Relaxed structures: BeTe

The amount of Bi in BeTe was varied, by putting it in place of one Te atom in cells of 36, 16 and 8 atoms. In each cell the atoms and the lattice relaxed.

Bi substituting for Te in BeTe (P63mc), 5.56% Bi, relaxed in PBEsol (GPAW):
{"group": "R3m", "cell": {"a": 11.835, "c": 19.68}, "sites": [["Be", "3a", 0, 0, 0.2759], ["Be", "3a", 0, 0, 0.6117], ["Be", "3a", 0, 0, 0.9447], ["Be", "9b", 0.1083, 0.5542, 0.1138], ["Be", "9b", 0.1102, 0.5551, 0.7777], ["Be", "9b", 0.1108, 0.5554, 0.445], ["Be", "18c", 0.0004, 0.3327, 0.2784], ["Bi", "3a", 0, 0, 0.4002], ["Te", "3a", 0, 0, 0.0688], ["Te", "3a", 0, 0, 0.7358], ["Te", "9b", 0.1102, 0.5551, 0.2366], ["Te", "9b", 0.1105, 0.5552, 0.9011], ["Te", "9b", 0.1109, 0.5554, 0.569], ["Te", "18c", 0.0003, 0.334, 0.0689]]}

Bi substituting for Te in BeTe (P63mc), 12.5% Bi, relaxed in PBEsol (GPAW):
16
Lattice="-1.9681 -3.4125 6.612 1.9713 3.4107 6.612 -3.9309 6.8183 -0.0019" pbc="T T T"
Be -1.973 1.125 3.29
Be -3.937 4.548 3.342
Te -0.008 2.279 4.114
Te -1.957 5.677 4.149
Be -0.03 2.292 6.533
Be -1.973 -1.135 6.61
Be -3.901 2.281 6.56
Be -1.956 5.649 6.56
Te -1.957 1.137 7.456
Te -3.928 4.542 7.455
Te 0.006 4.538 7.456
Bi -1.965 7.958 7.507
Be -1.959 1.145 9.902
Be -3.924 4.54 9.909
Te -0.004 2.277 10.785
Te -1.954 5.678 10.761

Bi substituting for Te in BeTe (P63mc), 25% Bi, relaxed in PBEsol (GPAW):
8
Lattice="1.958 3.3914 0 1.958 -3.3914 0 0 0 -13.4809" pbc="T T T"
Be 1.958 -1.13 -13.467
Te 1.958 1.13 -12.623
Be 1.958 1.13 -10.197
Te 1.958 -1.13 -9.344
Be 1.958 -1.13 -6.966
Bi 1.958 1.13 -5.764
Be 1.958 1.13 -3.257
Te 1.958 -1.13 -2.417
